Relaxed structures: HfTi2InC

In HfTi2InC, a fraction x of the Ti atoms was replaced by V. Every composition used one cell of 10 atoms with 4 of these sites, and the atoms and the lattice relaxed.

HfTi2InC (P4/mmm), relaxed in vdW-DF2 (VASP):
{"group": "P4/mmm", "cell": {"a": 4.343, "c": 4.569}, "sites": [["C", "1b", 0, 0, 0.5], ["Hf", "1a", 0, 0, 0], ["In", "1c", 0.5, 0.5, 0], ["Ti", "2e", 0, 0.5, 0.5]]}

HfTi2InC (P4/mmm), relaxed in r2SCAN+SOC (our DFT code):
{"group": "P4/mmm", "cell": {"a": 4.259, "c": 4.465}, "sites": [["C", "1b", 0, 0, 0.5], ["Hf", "1a", 0, 0, 0], ["In", "1c", 0.5, 0.5, 0], ["Ti", "2e", 0, 0.5, 0.5]]}

Hf2Ti3VIn2C2 (Fmmm), relaxed in PBEsol (our DFT code):
{"group": "Fmmm", "cell": {"a": 8.2, "b": 8.497, "c": 8.918}, "sites": [["C", "8g", 0.2446, 0, 0.5], ["Hf", "8d", 0.25, 0, 0.25], ["In", "8c", 0, 0.25, 0.25], ["Ti", "4a", 0, 0, 0], ["Ti", "8e", 0.25, 0.25, 0], ["V", "4b", 0, 0, 0.5]]}

Hf2Ti3VIn2C2 (Fmmm), relaxed in vdW-DF2 (VASP):
{"group": "Fmmm", "cell": {"a": 8.403, "b": 8.763, "c": 9.191}, "sites": [["C", "8g", 0.2443, 0, 0.5], ["Hf", "8d", 0.25, 0, 0.25], ["In", "8c", 0, 0.25, 0.25], ["Ti", "4a", 0, 0, 0], ["Ti", "8e", 0.25, 0.25, 0], ["V", "4b", 0, 0, 0.5]]}

Hf2Ti3VIn2C2 (Fmmm), relaxed in r2SCAN+SOC (our DFT code):
{"group": "Fmmm", "cell": {"a": 8.232, "b": 8.578, "c": 8.99}, "sites": [["C", "8g", 0.2442, 0, 0.5], ["Hf", "8d", 0.25, 0, 0.25], ["In", "8c", 0, 0.25, 0.25], ["Ti", "4a", 0, 0, 0], ["Ti", "8e", 0.25, 0.25, 0], ["V", "4b", 0, 0, 0.5]]}

Hf2Ti3VIn2C2 (Fmmm), relaxed in HSE06 (our DFT code):
{"group": "Fmmm", "cell": {"a": 8.164, "b": 8.601, "c": 8.993}, "sites": [["C", "8g", 0.2435, 0, 0.5], ["Hf", "8d", 0.25, 0, 0.25], ["In", "8c", 0, 0.25, 0.25], ["Ti", "4a", 0, 0, 0], ["Ti", "8e", 0.25, 0.25, 0], ["V", "4b", 0, 0, 0.5]]}

HfTiVInC (Pmmm), relaxed in r2SCAN (our DFT code):
{"group": "Pmmm", "cell": {"a": 3.975, "b": 4.341, "c": 4.513}, "sites": [["C", "1c", 0, 0, 0.5], ["Hf", "1a", 0, 0, 0], ["In", "1f", 0.5, 0.5, 0], ["Ti", "1g", 0, 0.5, 0.5], ["V", "1d", 0.5, 0, 0.5]]}

HfTiVInC (Pmmm), relaxed in PBEsol (our DFT code):
{"group": "Pmmm", "cell": {"a": 3.97, "b": 4.29, "c": 4.47}, "sites": [["C", "1c", 0, 0, 0.5], ["Hf", "1a", 0, 0, 0], ["In", "1f", 0.5, 0.5, 0], ["Ti", "1g", 0, 0.5, 0.5], ["V", "1d", 0.5, 0, 0.5]]}

HfTiVInC (Pmmm), relaxed in vdW-DF2 (VASP):
{"group": "Pmmm", "cell": {"a": 4.064, "b": 4.433, "c": 4.61}, "sites": [["C", "1c", 0, 0, 0.5], ["Hf", "1a", 0, 0, 0], ["In", "1f", 0.5, 0.5, 0], ["Ti", "1g", 0, 0.5, 0.5], ["V", "1d", 0.5, 0, 0.5]]}

HfTiVInC (Pmmm), relaxed in r2SCAN+SOC (our DFT code):
{"group": "Pmmm", "cell": {"a": 3.975, "b": 4.34, "c": 4.509}, "sites": [["C", "1c", 0, 0, 0.5], ["Hf", "1a", 0, 0, 0], ["In", "1f", 0.5, 0.5, 0], ["Ti", "1g", 0, 0.5, 0.5], ["V", "1d", 0.5, 0, 0.5]]}

HfTiVInC (Pmmm), relaxed in HSE06 (our DFT code):
{"group": "Pmmm", "cell": {"a": 3.939, "b": 4.354, "c": 4.516}, "sites": [["C", "1c", 0, 0, 0.5], ["Hf", "1a", 0, 0, 0], ["In", "1f", 0.5, 0.5, 0], ["Ti", "1g", 0, 0.5, 0.5], ["V", "1d", 0.5, 0, 0.5]]}

Hf2TiV3In2C2 (Fmmm), relaxed in PBEsol (our DFT code):
{"group": "Fmmm", "cell": {"a": 7.964, "b": 8.37, "c": 8.951}, "sites": [["C", "8h", 0, 0.2453, 0.5], ["Hf", "8c", 0, 0.25, 0.25], ["In", "8d", 0.25, 0, 0.25], ["Ti", "4a", 0, 0, 0], ["V", "4b", 0, 0, 0.5], ["V", "8e", 0.25, 0.25, 0]]}

Hf2TiV3In2C2 (Fmmm), relaxed in vdW-DF2 (VASP):
{"group": "Fmmm", "cell": {"a": 8.158, "b": 8.656, "c": 9.231}, "sites": [["C", "8h", 0, 0.2456, 0.5], ["Hf", "8c", 0, 0.25, 0.25], ["In", "8d", 0.25, 0, 0.25], ["Ti", "4a", 0, 0, 0], ["V", "4b", 0, 0, 0.5], ["V", "8e", 0.25, 0.25, 0]]}

Hf2TiV3In2C2 (Fmmm), relaxed in r2SCAN+SOC (our DFT code):
{"group": "Fmmm", "cell": {"a": 7.973, "b": 8.458, "c": 9.035}, "sites": [["C", "8h", 0, 0.2454, 0.5], ["Hf", "8c", 0, 0.25, 0.25], ["In", "8d", 0.25, 0, 0.25], ["Ti", "4a", 0, 0, 0], ["V", "4b", 0, 0, 0.5], ["V", "8e", 0.25, 0.25, 0]]}

Hf2TiV3In2C2 (Fmmm), relaxed in HSE06 (our DFT code):
{"group": "Fmmm", "cell": {"a": 7.899, "b": 8.462, "c": 9.062}, "sites": [["C", "8h", 0, 0.2456, 0.5], ["Hf", "8c", 0, 0.25, 0.25], ["In", "8d", 0.25, 0, 0.25], ["Ti", "4a", 0, 0, 0], ["V", "4b", 0, 0, 0.5], ["V", "8e", 0.25, 0.25, 0]]}

HfV2InC (P4/mmm), relaxed in r2SCAN (our DFT code):
{"group": "P4/mmm", "cell": {"a": 4.066, "c": 4.51}, "sites": [["C", "1b", 0, 0, 0.5], ["Hf", "1a", 0, 0, 0], ["In", "1c", 0.5, 0.5, 0], ["V", "2e", 0, 0.5, 0.5]]}

HfV2InC (P4/mmm), relaxed in PBEsol (our DFT code):
{"group": "P4/mmm", "cell": {"a": 4.044, "c": 4.466}, "sites": [["C", "1b", 0, 0, 0.5], ["Hf", "1a", 0, 0, 0], ["In", "1c", 0.5, 0.5, 0], ["V", "2e", 0, 0.5, 0.5]]}

HfV2InC (P4/mmm), relaxed in vdW-DF2 (VASP):
{"group": "P4/mmm", "cell": {"a": 4.164, "c": 4.604}, "sites": [["C", "1b", 0, 0, 0.5], ["Hf", "1a", 0, 0, 0], ["In", "1c", 0.5, 0.5, 0], ["V", "2e", 0, 0.5, 0.5]]}

HfV2InC (P4/mmm), relaxed in r2SCAN+SOC (our DFT code):
{"group": "P4/mmm", "cell": {"a": 4.065, "c": 4.506}, "sites": [["C", "1b", 0, 0, 0.5], ["Hf", "1a", 0, 0, 0], ["In", "1c", 0.5, 0.5, 0], ["V", "2e", 0, 0.5, 0.5]]}

HfV2InC (P4/mmm), relaxed in HSE06 (our DFT code):
{"group": "P4/mmm", "cell": {"a": 4.044, "c": 4.519}, "sites": [["C", "1b", 0, 0, 0.5], ["Hf", "1a", 0, 0, 0], ["In", "1c", 0.5, 0.5, 0], ["V", "2e", 0, 0.5, 0.5]]}
